Relaxed structures: Li2O

In Li2O, a fraction x of the Li atoms was replaced by Na. Every composition used one cell of 12 atoms with 8 of these sites, and the atoms and the lattice relaxed.

NaLi3O2 (Pn-3m), unstable to distortion according to a learned potential, relaxed in PBE (VASP):
{"group": "Pn-3m", "origin": 2, "cell": {"a": 4.964}, "sites": [["Li", "6d", 0.25, 0.25, 0.75], ["Na", "2a", 0.25, 0.25, 0.25], ["O", "4c", 0, 0, 0.5]]}

NaLiO (F-43m), relaxed in PBEsol (Quantum ESPRESSO):
{"group": "F-43m", "cell": {"a": 5.167}, "sites": [["Li", "4c", 0.25, 0.25, 0.25], ["Na", "4d", 0.25, 0.25, 0.75], ["O", "4a", 0, 0, 0]]}
